Trigonal PdCuSb2 from first principles

This crystal was derived from NiCuSb2 (P-3m1) by replacing Ni by Pd.

Method
Structure relaxed by PBEsol in the program VASP. Relaxed separately: the machine-learned potential PET-OMAD-S and LDA (ABINIT).

Computing times, on virtual CPUs of a shared Intel Xeon server
Method | k-points | One run
PBEsol (VASP) | 10×10×7 | not given
LDA (ABINIT) | 10×10×7 | 4.2 min on 16 CPUs
rSCAN (VASP) | 10×10×7 | not given
PET-OMAD-S | n/a | under 1 s on 1 CPU
One run is the wall time to compute the 4-atom cell from scratch, at fixed geometry with those k-points, plus any analysis of its bands, orbitals and charges, which differs between methods.

The thermal expansion is from quasi-harmonic theory to first order, for the perfect crystal. Against 85 measured crystals, PBEsol's mean coefficient was typically 8% off in insulators and 12% in metals, mostly too low, and one time in ten a quarter off or more. The phonons were computed in supercells, with k-meshes of their own and a smearing of 0.3 eV. The learned potential's expansion is only a rough guide: typically 10% off PBEsol's, and at times a third or more. A metal's electrons add a small part, which the learned potential leaves out. Against 17 measured crystals, PBEsol was typically 15% off along one axis, and one time in ten a third off or more. The c axis is each cell's own axis of highest symmetry.

Properties
Property | PBEsol | PET-OMAD-S | LDA
Formation energy (eV/atom) | −0.254 | n/a | −0.238
Volume per atom (Å³) | 19.62 | 19.54 | 19.10
Mean linear thermal expansion coefficient at 300 K (10⁻⁶/K) | 13.1 | 14.2 | n/a
Thermal expansion coefficient across the c axis at 300 K (10⁻⁶/K) | 13.9 | 17.8 | n/a
Thermal expansion coefficient along the c axis at 300 K (10⁻⁶/K) | 11.7 | 7.0 | n/a

It has no band gap in PBEsol.

Stability
At 0 K, PBEsol finds no imaginary vibration at the zone centre.

Structure
The crystal is trigonal, P-3m1 (No. 164), with a = 4.162 Å, c = 5.230 Å. Its sites are Pd 1b (0, 0, 1/2); Cu 1a (0, 0, 0); Sb 2d (1/3, 2/3, 0.252).